Relaxed structures: BaCu2GeS4

Hydrostatic pressure was applied to BaCu2GeS4. The atoms and the lattice relaxed at each pressure.

BaCu2GeS4 (P3121), relaxed in AM05 (VASP):
{"group": "P3_121", "cell": {"a": 6.196, "c": 15.352}, "sites": [["Ba", "3a", 0, 0.4355, "2/3"], ["Cu", "6c", 0.0681, 0.4275, 0.4219], ["Ge", "3b", 0, 0.2896, "1/6"], ["S", "6c", 0.0476, 0.5359, 0.0515], ["S", "6c", 0.0991, 0.7648, 0.4985]]}

BaCu2GeS4 (P3121), at 1 GPa, relaxed in r2SCAN (our DFT code):
{"group": "P3_121", "cell": {"a": 6.194, "c": 15.392}, "sites": [["Ba", "3a", 0, 0.4333, "2/3"], ["Cu", "6c", 0.0688, 0.4202, 0.4221], ["Ge", "3b", 0, 0.2887, "1/6"], ["S", "6c", 0.0443, 0.5302, 0.0526], ["S", "6c", 0.0954, 0.7637, 0.4978]]}

BaCu2GeS4 (P3121), at 1 GPa, relaxed in PBEsol (our DFT code):
{"group": "P3_121", "cell": {"a": 6.133, "c": 15.213}, "sites": [["Ba", "3a", 0, 0.4375, "2/3"], ["Cu", "6c", 0.0679, 0.4235, 0.4219], ["Ge", "3b", 0, 0.29, "1/6"], ["S", "6c", 0.0443, 0.5356, 0.0513], ["S", "6c", 0.0996, 0.7652, 0.4979]]}

BaCu2GeS4 (P3121), at 1 GPa, relaxed in AM05 (VASP):
{"group": "P3_121", "cell": {"a": 6.161, "c": 15.275}, "sites": [["Ba", "3a", 0, 0.4369, "2/3"], ["Cu", "6c", 0.0684, 0.4258, 0.4219], ["Ge", "3b", 0, 0.2896, "1/6"], ["S", "6c", 0.0457, 0.5357, 0.0513], ["S", "6c", 0.1001, 0.7655, 0.4983]]}

BaCu2GeS4 (P3121), at 2 GPa, relaxed in r2SCAN (our DFT code):
{"group": "P3_121", "cell": {"a": 6.164, "c": 15.323}, "sites": [["Ba", "3a", 0, 0.4344, "2/3"], ["Cu", "6c", 0.0688, 0.419, 0.4221], ["Ge", "3b", 0, 0.2887, "1/6"], ["S", "6c", 0.043, 0.5303, 0.0524], ["S", "6c", 0.0962, 0.7641, 0.4976]]}

BaCu2GeS4 (P3121), at 2 GPa, relaxed in PBEsol (our DFT code):
{"group": "P3_121", "cell": {"a": 6.104, "c": 15.148}, "sites": [["Ba", "3a", 0, 0.4393, "2/3"], ["Cu", "6c", 0.0682, 0.4224, 0.4219], ["Ge", "3b", 0, 0.29, "1/6"], ["S", "6c", 0.0425, 0.5354, 0.0512], ["S", "6c", 0.1004, 0.7659, 0.4975]]}

BaCu2GeS4 (P3121), at 2 GPa, relaxed in AM05 (VASP):
{"group": "P3_121", "cell": {"a": 6.131, "c": 15.211}, "sites": [["Ba", "3a", 0, 0.4386, "2/3"], ["Cu", "6c", 0.0689, 0.4248, 0.422], ["Ge", "3b", 0, 0.2896, "1/6"], ["S", "6c", 0.0439, 0.5355, 0.0512], ["S", "6c", 0.101, 0.7662, 0.498]]}

BaCu2GeS4 (P3121), at 3 GPa, relaxed in r2SCAN (our DFT code):
{"group": "P3_121", "cell": {"a": 6.135, "c": 15.258}, "sites": [["Ba", "3a", 0, 0.4357, "2/3"], ["Cu", "6c", 0.0689, 0.4179, 0.422], ["Ge", "3b", 0, 0.2887, "1/6"], ["S", "6c", 0.0417, 0.5303, 0.0523], ["S", "6c", 0.097, 0.7646, 0.4973]]}

BaCu2GeS4 (P3121), at 3 GPa, relaxed in PBEsol (our DFT code):
{"group": "P3_121", "cell": {"a": 6.076, "c": 15.088}, "sites": [["Ba", "3a", 0, 0.4413, "2/3"], ["Cu", "6c", 0.0687, 0.4213, 0.4219], ["Ge", "3b", 0, 0.29, "1/6"], ["S", "6c", 0.0407, 0.5351, 0.0511], ["S", "6c", 0.1013, 0.7666, 0.4972]]}

BaCu2GeS4 (P3121), at 3 GPa, relaxed in AM05 (VASP):
{"group": "P3_121", "cell": {"a": 6.098, "c": 15.141}, "sites": [["Ba", "3a", 0, 0.4406, "2/3"], ["Cu", "6c", 0.0694, 0.4237, 0.422], ["Ge", "3b", 0, 0.2896, "1/6"], ["S", "6c", 0.0421, 0.5353, 0.051], ["S", "6c", 0.102, 0.7669, 0.4976]]}

BaCu2GeS4 (P3121), at 3 GPa, relaxed in r2SCAN+D3(BJ)-ATM (our DFT code):
{"group": "P3_121", "cell": {"a": 6.109, "c": 15.198}, "sites": [["Ba", "3a", 0, 0.4372, "2/3"], ["Cu", "6c", 0.0693, 0.4171, 0.4219], ["Ge", "3b", 0, 0.2885, "1/6"], ["S", "6c", 0.0404, 0.5301, 0.0522], ["S", "6c", 0.0978, 0.7652, 0.4971]]}
